Relaxed structures: Pt2Al3

In Pt2Al3, one Pt atom in 18 was replaced by Zn or Ga. All runs used one cell of 45 atoms, in which the atoms and the lattice relaxed.

Zn substituting for Pt in Pt2Al3 (P-3m1), 1 in 18, relaxed in r2SCAN:
{"group": "R3m", "cell": {"a": 12.677, "c": 15.502}, "sites": [["Al", "3a", 0, 0, 0.2304], ["Al", "3a", 0, 0, 0.562], ["Al", "3a", 0, 0, 0.8956], ["Al", "9b", 0.101, 0.5505, 0.6592], ["Al", "9b", 0.1108, 0.2216, 0.6603], ["Al", "9b", 0.1109, 0.5554, 0.9924], ["Al", "9b", 0.2192, 0.4385, 0.7855], ["Al", "9b", 0.2219, 0.1109, 0.4447], ["Al", "9b", 0.222, 0.444, 0.4431], ["Al", "18c", 0.0003, 0.3309, 0.561], ["Pt", "3a", 0, 0, 0.3891], ["Pt", "3a", 0, 0, 0.7227], ["Pt", "9b", 0.1084, 0.2168, 0.1623], ["Pt", "9b", 0.1098, 0.2196, 0.8339], ["Pt", "9b", 0.1107, 0.2215, 0.4993], ["Pt", "18c", 0.0005, 0.3337, 0.3886], ["Zn", "3a", 0, 0, 0.0599]]}

Zn substituting for Pt in Pt2Al3 (P-3m1), 1 in 18, relaxed in PBEsol:
{"group": "R3m", "cell": {"a": 12.658, "c": 15.482}, "sites": [["Al", "3a", 0, 0, 0.2289], ["Al", "3a", 0, 0, 0.5627], ["Al", "3a", 0, 0, 0.8972], ["Al", "9b", 0.1014, 0.5507, 0.3258], ["Al", "9b", 0.1108, 0.2216, 0.3268], ["Al", "9b", 0.1109, 0.5554, 0.6589], ["Al", "9b", 0.2194, 0.4388, 0.4519], ["Al", "9b", 0.222, 0.111, 0.1114], ["Al", "9b", 0.222, 0.444, 0.1098], ["Al", "18c", 0.0003, 0.331, 0.2279], ["Pt", "3a", 0, 0, 0.0563], ["Pt", "3a", 0, 0, 0.3898], ["Pt", "9b", 0.1086, 0.2172, 0.8286], ["Pt", "9b", 0.1098, 0.2195, 0.5], ["Pt", "9b", 0.1107, 0.2215, 0.1654], ["Pt", "18c", 0, 0.3328, 0.3891], ["Zn", "3a", 0, 0, 0.7268]]}

Zn substituting for Pt in Pt2Al3 (P-3m1), 1 in 18, relaxed in HSE06:
{"group": "R3m", "cell": {"a": 12.682, "c": 15.469}, "sites": [["Al", "3a", 0, 0, 0.2311], ["Al", "3a", 0, 0, 0.5624], ["Al", "3a", 0, 0, 0.8955], ["Al", "9b", 0.0994, 0.5497, 0.6584], ["Al", "9b", 0.1108, 0.2215, 0.66], ["Al", "9b", 0.1108, 0.5554, 0.9919], ["Al", "9b", 0.2191, 0.4381, 0.7871], ["Al", "9b", 0.2217, 0.1109, 0.4448], ["Al", "9b", 0.222, 0.444, 0.4429], ["Al", "18c", 0.0004, 0.3304, 0.5614], ["Pt", "3a", 0, 0, 0.3901], ["Pt", "3a", 0, 0, 0.7235], ["Pt", "9b", 0.1084, 0.2167, 0.161], ["Pt", "9b", 0.1097, 0.2195, 0.8327], ["Pt", "9b", 0.1107, 0.2215, 0.4983], ["Pt", "18c", 0.0005, 0.3337, 0.3896], ["Zn", "3a", 0, 0, 0.0606]]}

Zn substituting for Pt in Pt2Al3 (P-3m1), 1 in 18, relaxed in HISS:
{"group": "R3m", "cell": {"a": 12.649, "c": 15.412}, "sites": [["Al", "3a", 0, 0, 0.2312], ["Al", "3a", 0, 0, 0.5625], ["Al", "3a", 0, 0, 0.8954], ["Al", "9b", 0.0993, 0.5496, 0.6582], ["Al", "9b", 0.1107, 0.2215, 0.6599], ["Al", "9b", 0.1108, 0.5554, 0.9918], ["Al", "9b", 0.2191, 0.4382, 0.7874], ["Al", "9b", 0.2217, 0.1109, 0.4447], ["Al", "9b", 0.222, 0.444, 0.4427], ["Al", "18c", 0.0005, 0.3304, 0.5616], ["Pt", "3a", 0, 0, 0.3905], ["Pt", "3a", 0, 0, 0.7239], ["Pt", "9b", 0.1084, 0.2168, 0.1606], ["Pt", "9b", 0.1098, 0.2195, 0.8322], ["Pt", "9b", 0.1108, 0.2215, 0.4979], ["Pt", "18c", 0.0004, 0.3336, 0.39], ["Zn", "3a", 0, 0, 0.0611]]}

Ga substituting for Pt in Pt2Al3 (P-3m1), 1 in 18, relaxed in r2SCAN:
{"group": "R3m", "cell": {"a": 12.695, "c": 15.508}, "sites": [["Al", "3a", 0, 0, 0.2286], ["Al", "3a", 0, 0, 0.5605], ["Al", "3a", 0, 0, 0.8987], ["Al", "9b", 0.0953, 0.5477, 0.3252], ["Al", "9b", 0.1107, 0.2213, 0.3271], ["Al", "9b", 0.111, 0.5555, 0.6591], ["Al", "9b", 0.2179, 0.4358, 0.4537], ["Al", "9b", 0.2216, 0.1108, 0.1118], ["Al", "9b", 0.2219, 0.4438, 0.1096], ["Al", "18c", 0.0007, 0.3301, 0.2275], ["Ga", "3a", 0, 0, 0.726], ["Pt", "3a", 0, 0, 0.0562], ["Pt", "3a", 0, 0, 0.3889], ["Pt", "9b", 0.1077, 0.2155, 0.8283], ["Pt", "9b", 0.1093, 0.2185, 0.5009], ["Pt", "9b", 0.1107, 0.2214, 0.1661], ["Pt", "18c", 0.0007, 0.3336, 0.0552]]}

Ga substituting for Pt in Pt2Al3 (P-3m1), 1 in 18, relaxed in PBEsol:
{"group": "R3m", "cell": {"a": 12.675, "c": 15.491}, "sites": [["Al", "3a", 0, 0, 0.2322], ["Al", "3a", 0, 0, 0.5622], ["Al", "3a", 0, 0, 0.8942], ["Al", "9b", 0.0957, 0.5478, 0.6583], ["Al", "9b", 0.1107, 0.2213, 0.6602], ["Al", "9b", 0.111, 0.5555, 0.9922], ["Al", "9b", 0.2181, 0.4362, 0.7869], ["Al", "9b", 0.2217, 0.1108, 0.4452], ["Al", "9b", 0.2219, 0.4437, 0.4429], ["Al", "18c", 0.0006, 0.33, 0.561], ["Ga", "3a", 0, 0, 0.0594], ["Pt", "3a", 0, 0, 0.3901], ["Pt", "3a", 0, 0, 0.7227], ["Pt", "9b", 0.108, 0.2159, 0.1613], ["Pt", "9b", 0.1092, 0.2184, 0.8336], ["Pt", "9b", 0.1107, 0.2213, 0.4989], ["Pt", "18c", 0.0007, 0.3337, 0.389]]}

Ga substituting for Pt in Pt2Al3 (P-3m1), 1 in 18, relaxed in HSE06:
{"group": "R3m", "cell": {"a": 12.7, "c": 15.469}, "sites": [["Al", "3a", 0, 0, 0.2291], ["Al", "3a", 0, 0, 0.5608], ["Al", "3a", 0, 0, 0.8994], ["Al", "9b", 0.094, 0.547, 0.3244], ["Al", "9b", 0.1105, 0.2211, 0.3268], ["Al", "9b", 0.1109, 0.5555, 0.6585], ["Al", "9b", 0.2177, 0.4354, 0.4549], ["Al", "9b", 0.2214, 0.1107, 0.1119], ["Al", "9b", 0.2218, 0.4437, 0.1094], ["Al", "18c", 0.0008, 0.3296, 0.2279], ["Ga", "3a", 0, 0, 0.7269], ["Pt", "3a", 0, 0, 0.0572], ["Pt", "3a", 0, 0, 0.3898], ["Pt", "9b", 0.1074, 0.2149, 0.8268], ["Pt", "9b", 0.1091, 0.2183, 0.4997], ["Pt", "9b", 0.1107, 0.2214, 0.1652], ["Pt", "18c", 0.0007, 0.3335, 0.0561]]}

Ga substituting for Pt in Pt2Al3 (P-3m1), 1 in 18, relaxed in HISS:
{"group": "R3m", "cell": {"a": 12.669, "c": 15.41}, "sites": [["Al", "3a", 0, 0, 0.2292], ["Al", "3a", 0, 0, 0.5612], ["Al", "3a", 0, 0, 0.8996], ["Al", "9b", 0.0939, 0.5469, 0.3242], ["Al", "9b", 0.1105, 0.221, 0.3267], ["Al", "9b", 0.1109, 0.5555, 0.6583], ["Al", "9b", 0.2176, 0.4352, 0.4553], ["Al", "9b", 0.2215, 0.1107, 0.1118], ["Al", "9b", 0.2219, 0.4437, 0.1092], ["Al", "18c", 0.0009, 0.3296, 0.2279], ["Ga", "3a", 0, 0, 0.7278], ["Pt", "3a", 0, 0, 0.0576], ["Pt", "3a", 0, 0, 0.3902], ["Pt", "9b", 0.1073, 0.2146, 0.8263], ["Pt", "9b", 0.1091, 0.2182, 0.4994], ["Pt", "9b", 0.1107, 0.2214, 0.1648], ["Pt", "18c", 0.0006, 0.3335, 0.0565]]}
